Relaxed structures: IrNi2Ge

In IrNi2Ge, one Ir atom in 8 was replaced by Cu or Ru. All runs used one cell of 32 atoms, in which the atoms and the lattice relaxed.

IrNi2Ge (P4/mmm), relaxed in r2SCAN+SOC:
{"group": "P4/mmm", "cell": {"a": 3.628, "c": 3.719}, "sites": [["Ge", "1c", 0.5, 0.5, 0], ["Ir", "1a", 0, 0, 0], ["Ni", "2e", 0, 0.5, 0.5]]}

IrNi2Ge (P4/mmm), relaxed in HSE06:
{"group": "P4/mmm", "cell": {"a": 3.617, "c": 3.721}, "sites": [["Ge", "1c", 0.5, 0.5, 0], ["Ir", "1a", 0, 0, 0], ["Ni", "2e", 0, 0.5, 0.5]]}

IrNi2Ge (P4/mmm), relaxed in HISS:
{"group": "P4/mmm", "cell": {"a": 3.596, "c": 3.717}, "sites": [["Ge", "1c", 0.5, 0.5, 0], ["Ir", "1a", 0, 0, 0], ["Ni", "2e", 0, 0.5, 0.5]]}

Cu substituting for Ir in IrNi2Ge (P4/mmm), 1 in 8, relaxed in r2SCAN:
{"group": "I4/mmm", "cell": {"a": 10.248, "c": 7.399}, "sites": [["Cu", "2a", 0, 0, 0], ["Ge", "8i", 0, 0.2511, 0], ["Ge", "8j", 0, 0.2499, 0.5], ["Ir", "2b", 0, 0, 0.5], ["Ir", "4c", 0, 0.5, 0], ["Ir", "8h", 0.25, 0.25, 0], ["Ni", "16k", 0.1252, 0.3748, 0.25], ["Ni", "16m", 0.1235, 0.1235, 0.245]]}

Cu substituting for Ir in IrNi2Ge (P4/mmm), 1 in 8, relaxed in PBEsol:
{"group": "I4/mmm", "cell": {"a": 10.228, "c": 7.363}, "sites": [["Cu", "2a", 0, 0, 0], ["Ge", "8i", 0, 0.2506, 0], ["Ge", "8j", 0, 0.2499, 0.5], ["Ir", "2b", 0, 0, 0.5], ["Ir", "4c", 0, 0.5, 0], ["Ir", "8h", 0.2495, 0.2495, 0.5], ["Ni", "16k", 0.1252, 0.3748, 0.25], ["Ni", "16m", 0.1235, 0.1235, 0.2447]]}

Cu substituting for Ir in IrNi2Ge (P4/mmm), 1 in 8, relaxed in r2SCAN+SOC:
{"group": "I4/mmm", "cell": {"a": 10.253, "c": 7.393}, "sites": [["Cu", "2a", 0, 0, 0], ["Ge", "8i", 0, 0.251, 0], ["Ge", "8j", 0, 0.2499, 0.5], ["Ir", "2b", 0, 0, 0.5], ["Ir", "4c", 0, 0.5, 0], ["Ir", "8h", 0.25, 0.25, 0], ["Ni", "16k", 0.1252, 0.3748, 0.25], ["Ni", "16m", 0.1235, 0.1235, 0.2451]]}

Cu substituting for Ir in IrNi2Ge (P4/mmm), 1 in 8, relaxed in HSE06:
{"group": "I4/mmm", "cell": {"a": 10.223, "c": 7.411}, "sites": [["Cu", "2a", 0, 0, 0], ["Ge", "8i", 0, 0.2531, 0], ["Ge", "8j", 0, 0.2501, 0.5], ["Ir", "2b", 0, 0, 0.5], ["Ir", "4c", 0, 0.5, 0], ["Ir", "8h", 0.248, 0.248, 0], ["Ni", "16k", 0.1251, 0.3749, 0.25], ["Ni", "16m", 0.1235, 0.1235, 0.2473]]}

Cu substituting for Ir in IrNi2Ge (P4/mmm), 1 in 8, relaxed in HISS:
{"group": "I4/mmm", "cell": {"a": 10.169, "c": 7.386}, "sites": [["Cu", "2a", 0, 0, 0], ["Ge", "8i", 0, 0.2535, 0], ["Ge", "8j", 0, 0.25, 0.5], ["Ir", "2b", 0, 0, 0.5], ["Ir", "4c", 0, 0.5, 0], ["Ir", "8h", 0.2478, 0.2478, 0], ["Ni", "16k", 0.1251, 0.3749, 0.25], ["Ni", "16m", 0.1235, 0.1235, 0.2479]]}

Ru substituting for Ir in IrNi2Ge (P4/mmm), 1 in 8, relaxed in r2SCAN:
{"group": "I4/mmm", "cell": {"a": 10.233, "c": 7.462}, "sites": [["Ge", "8i", 0, 0.2491, 0], ["Ge", "8j", 0, 0.2499, 0.5], ["Ir", "2b", 0, 0, 0.5], ["Ir", "4c", 0, 0.5, 0], ["Ir", "8h", 0.2486, 0.2486, 0], ["Ni", "16k", 0.1252, 0.3748, 0.25], ["Ni", "16m", 0.1249, 0.1249, 0.2509], ["Ru", "2a", 0, 0, 0]]}

Ru substituting for Ir in IrNi2Ge (P4/mmm), 1 in 8, relaxed in PBEsol:
{"group": "I4/mmm", "cell": {"a": 10.213, "c": 7.426}, "sites": [["Ge", "8i", 0, 0.249, 0], ["Ge", "8j", 0, 0.2499, 0.5], ["Ir", "2b", 0, 0, 0.5], ["Ir", "4c", 0, 0.5, 0], ["Ir", "8h", 0.2487, 0.2487, 0], ["Ni", "16k", 0.1251, 0.3749, 0.25], ["Ni", "16m", 0.1249, 0.1249, 0.2509], ["Ru", "2a", 0, 0, 0]]}

Ru substituting for Ir in IrNi2Ge (P4/mmm), 1 in 8, relaxed in r2SCAN+SOC:
{"group": "I4/mmm", "cell": {"a": 10.241, "c": 7.455}, "sites": [["Ge", "8i", 0, 0.2488, 0], ["Ge", "8j", 0, 0.25, 0.5], ["Ir", "2b", 0, 0, 0.5], ["Ir", "4c", 0, 0.5, 0], ["Ir", "8h", 0.2486, 0.2486, 0], ["Ni", "16k", 0.1251, 0.3749, 0.25], ["Ni", "16m", 0.1249, 0.1249, 0.2511], ["Ru", "2a", 0, 0, 0]]}

Ru substituting for Ir in IrNi2Ge (P4/mmm), 1 in 8, relaxed in HSE06:
{"group": "I4/mmm", "cell": {"a": 10.208, "c": 7.463}, "sites": [["Ge", "8i", 0, 0.249, 0], ["Ge", "8j", 0, 0.2501, 0.5], ["Ir", "2b", 0, 0, 0.5], ["Ir", "4c", 0, 0.5, 0], ["Ir", "8h", 0.2486, 0.2486, 0], ["Ni", "16k", 0.1253, 0.3747, 0.25], ["Ni", "16m", 0.1249, 0.1249, 0.2508], ["Ru", "2a", 0, 0, 0]]}

Ru substituting for Ir in IrNi2Ge (P4/mmm), 1 in 8, relaxed in HISS:
{"group": "I4/mmm", "cell": {"a": 10.15, "c": 7.454}, "sites": [["Ge", "8i", 0, 0.2489, 0], ["Ge", "8j", 0, 0.2501, 0.5], ["Ir", "2b", 0, 0, 0.5], ["Ir", "4c", 0, 0.5, 0], ["Ir", "8h", 0.2486, 0.2486, 0], ["Ni", "16k", 0.1252, 0.3748, 0.25], ["Ni", "16m", 0.1249, 0.1249, 0.2508], ["Ru", "2a", 0, 0, 0]]}
